Relaxed structures: Co3NiSi8

In Co3NiSi8, one Si atom in 24 (next to 2 Co and 2 Ni) was replaced by Al, Ga or As. All runs used one cell of 36 atoms, in which the atoms and the lattice relaxed.

Co3NiSi8 (P-1), relaxed in PBEsol:
{"group": "P-1", "cell": {"a": 3.765, "b": 6.515, "c": 6.516, "alpha": 99.56, "beta": 106.77, "gamma": 90.03}, "sites": [["Co", "1a", 0, 0, 0], ["Co", "2i", 0.2495, 0.7489, 0.4991], ["Ni", "1e", 0.5, 0.5, 0], ["Si", "2i", 0.0638, 0.6916, 0.1273], ["Si", "2i", 0.188, 0.063, 0.3763], ["Si", "2i", 0.3109, 0.4368, 0.6214], ["Si", "2i", 0.436, 0.8162, 0.8721]]}

Al substituting for Si (next to 2 Co and 2 Ni) in Co3NiSi8 (P-1), 1 in 24, relaxed in PBEsol:
36
Lattice="1.1376 -3.7653 -6.4166 -5.1211 1.89 -6.4211 6.2652 5.6624 -0.007" pbc="T T T"
Co -1.151 0.005 -11.229
Si 1.134 3.782 -10.858
Si -0.595 1.892 -10.04
Ni 1.692 1.851 -9.661
Si -2.263 0 -9.217
Si 4.007 1.904 -9.226
Si 2.294 0.012 -8.404
Al 2.288 3.784 -8.414
Co -1.642 -1.881 -8.015
Co -1.71 1.895 -8.033
Si 0.578 -1.879 -7.591
Si 0.549 1.901 -7.603
Si 0.552 5.657 -7.605
Si -1.132 0.013 -6.826
Si 5.13 1.892 -6.822
Si -1.148 3.782 -6.824
Co 1.151 0.016 -6.424
Co -5.114 1.887 -6.418
Co 1.108 3.778 -6.369
Si 3.425 0.006 -6.018
Si -2.84 1.889 -6.023
Si 3.423 3.779 -6.028
Si 1.724 -1.874 -5.24
Si 1.738 1.896 -5.238
Si 1.738 5.667 -5.245
Co -2.272 0.012 -4.816
Co 3.99 1.89 -4.811
Si -0.013 0.026 -4.457
Si -0.037 3.75 -4.432
Si -1.721 1.889 -3.618
Si 4.525 3.786 -3.628
Ni 0.546 -1.834 -3.24
Ni 0.581 1.885 -3.207
Si 2.873 1.889 -2.805
Si 1.152 0.002 -1.979
Co 3.414 3.776 -1.618

Ga substituting for Si (next to 2 Co and 2 Ni) in Co3NiSi8 (P-1), 1 in 24, relaxed in PBEsol:
36
Lattice="1.1376 -3.7664 -6.418 -5.1214 1.8902 -6.4224 6.2648 5.6629 -0.0064" pbc="T T T"
Co -1.15 0.004 -11.231
Si 1.13 3.782 -10.867
Si -0.596 1.893 -10.042
Ni 1.691 1.846 -9.663
Si -2.256 0.006 -9.222
Si 4.012 1.897 -9.23
Si 2.293 0.009 -8.404
Ga 2.286 3.786 -8.421
Co -1.64 -1.882 -8.017
Co -1.71 1.897 -8.036
Si 0.574 -1.88 -7.593
Si 0.544 1.894 -7.6
Si 0.547 5.664 -7.602
Si -1.133 0.013 -6.827
Si 5.129 1.892 -6.824
Si -1.149 3.782 -6.824
Co 1.15 0.014 -6.424
Co -5.113 1.888 -6.419
Co 1.106 3.777 -6.368
Si 3.425 0.004 -6.017
Si -2.838 1.89 -6.023
Si 3.425 3.779 -6.021
Si 1.725 -1.875 -5.242
Si 1.737 1.894 -5.237
Si 1.736 5.667 -5.245
Co -2.273 0.012 -4.818
Co 3.991 1.89 -4.812
Si -0.014 0.026 -4.457
Si -0.034 3.752 -4.434
Si -1.721 1.889 -3.619
Si 4.525 3.785 -3.628
Ni 0.546 -1.829 -3.243
Ni 0.578 1.885 -3.208
Si 2.87 1.889 -2.808
Si 1.152 0.004 -1.979
Co 3.413 3.775 -1.617

As substituting for Si (next to 2 Co and 2 Ni) in Co3NiSi8 (P-1), 1 in 24, relaxed in PBEsol:
36
Lattice="1.1347 -3.7723 -6.4412 -5.1165 1.8849 -6.4423 6.2496 5.6555 0.0033" pbc="T T T"
Co -1.125 0.001 -11.268
Si 1.102 3.769 -10.946
Si -0.59 1.889 -10.067
Ni 1.7 1.866 -9.673
Si -2.215 0.037 -9.274
Si 4.032 1.845 -9.269
Si 2.275 -0.006 -8.42
As 2.271 3.767 -8.438
Co -1.711 -1.886 -8.062
Co -1.714 1.889 -8.055
Si 0.538 -1.885 -7.629
Si 0.512 1.844 -7.604
Si 0.508 5.693 -7.604
Si -1.155 -0.006 -6.843
Si 5.087 1.888 -6.847
Si -1.148 3.771 -6.845
Co 1.135 -3.764 -6.446
Co 1.131 -0.011 -6.434
Co 1.136 3.772 -6.434
Si 3.414 -0.005 -6.032
Si -2.831 1.888 -6.034
Si 3.438 3.77 -5.985
Si 1.732 -1.888 -5.255
Si 1.722 1.879 -5.254
Si 1.732 5.661 -5.257
Co -2.26 0.002 -4.821
Co 3.974 1.879 -4.818
Si -0.007 0.002 -4.453
Si -0.007 3.766 -4.46
Si -1.727 1.889 -3.628
Si 4.527 3.761 -3.616
Ni 0.566 -1.872 -3.229
Ni 0.565 1.887 -3.22
Si 2.858 1.883 -2.811
Si 1.146 0.005 -1.985
Co 3.397 3.765 -1.611
